Relaxed structures: HfTiS2Se2

In HfTiS2Se2, a fraction x of the Ti atoms was replaced by Sn. Every composition used one cell of 12 atoms with 2 of these sites, and the atoms and the lattice relaxed.

Hf2TiSnS4Se4 (C2/m), relaxed in rev-vdW-DF2 (VASP):
{"group": "C2/m", "cell": {"a": 11.99, "b": 7.318, "c": 8.608, "beta": 132.33}, "sites": [["Hf", "4f", 0.25, 0.25, 0.5], ["S", "4i", 0.2098, 0.5, 0.6621], ["S", "4i", 0.2264, 0, 0.6835], ["Se", "8j", 0.0483, 0.2614, 0.8293], ["Sn", "2a", 0, 0, 0], ["Ti", "2b", 0, 0.5, 0]]}
